Relaxed structures: Zn2SnGeN4

In Zn2SnGeN4, a fraction x of the Ge atoms was replaced by Si. Every composition used one cell of 16 atoms with 2 of these sites, and the atoms and the lattice relaxed.

Zn2SnGeN4 (Pc), relaxed in PBE+D3(BJ) (CP2K):
{"group": "Pc", "cell": {"a": 5.383, "b": 5.692, "c": 8.526, "beta": 129.08}, "sites": [["Ge", "2a", 0.8755, 0.3316, 0.3754], ["N", "2a", 0.2228, 0.326, 0.3728], ["N", "2a", 0.5216, 0.1803, 0.1396], ["N", "2a", 0.7581, 0.3581, 0.8772], ["N", "2a", 0.9998, 0.1746, 0.6106], ["Sn", "2a", 0.6263, 0.1672, 0.6263], ["Zn", "2a", 0.1245, 0.1761, 0.1238], ["Zn", "2a", 0.3734, 0.3424, 0.8742]]}

Zn4Sn2SiGeN8 (P1), relaxed in PBE+D3(BJ) (CP2K):
16
Lattice="5.3352 0.0014 0.0052 0.0015 5.6286 0.0071 -5.3288 0.0069 6.5591" pbc="T T T"
N 4.76 4.606 0.648
Zn 0.006 0.99 0.793
Sn 2.668 4.672 0.801
N 2.048 1.014 0.906
N -0.784 1.818 2.452
Ge 2.675 1.858 2.469
N 2.046 3.622 2.481
Zn -0.003 3.717 2.461
N -3.242 0.976 4.02
Zn -2.655 4.621 4.118
Sn 0.005 0.947 4.152
N -0.601 4.586 4.293
Zn -2.658 1.962 5.732
N -3.575 3.802 5.731
N -0.607 2.127 5.76
Si 0.002 3.778 5.752

Zn2SnSiN4 (Pc), relaxed in r2SCAN (VASP):
{"group": "Pc", "cell": {"a": 5.259, "b": 5.55, "c": 8.333, "beta": 129.02}, "sites": [["N", "2a", 0.2066, 0.3227, 0.3743], ["N", "2a", 0.54, 0.1837, 0.1512], ["N", "2a", 0.7636, 0.3757, 0.8758], ["N", "2a", 0.9919, 0.1797, 0.5991], ["Si", "2a", 0.8759, 0.3281, 0.3754], ["Sn", "2a", 0.6268, 0.1703, 0.6269], ["Zn", "2a", 0.1244, 0.1796, 0.1236], ["Zn", "2a", 0.3728, 0.3443, 0.8737]]}

Zn2SnSiN4 (Pc), relaxed in PBE+D3(BJ) (CP2K):
{"group": "Pc", "cell": {"a": 5.291, "b": 5.569, "c": 8.374, "beta": 129.05}, "sites": [["N", "2a", 0.2046, 0.3223, 0.3731], ["N", "2a", 0.5392, 0.1853, 0.1512], ["N", "2a", 0.7636, 0.376, 0.8769], ["N", "2a", 0.9936, 0.1797, 0.5993], ["Si", "2a", 0.8759, 0.3281, 0.3755], ["Sn", "2a", 0.6271, 0.1703, 0.6268], ["Zn", "2a", 0.1252, 0.1798, 0.1235], ["Zn", "2a", 0.373, 0.3452, 0.8737]]}
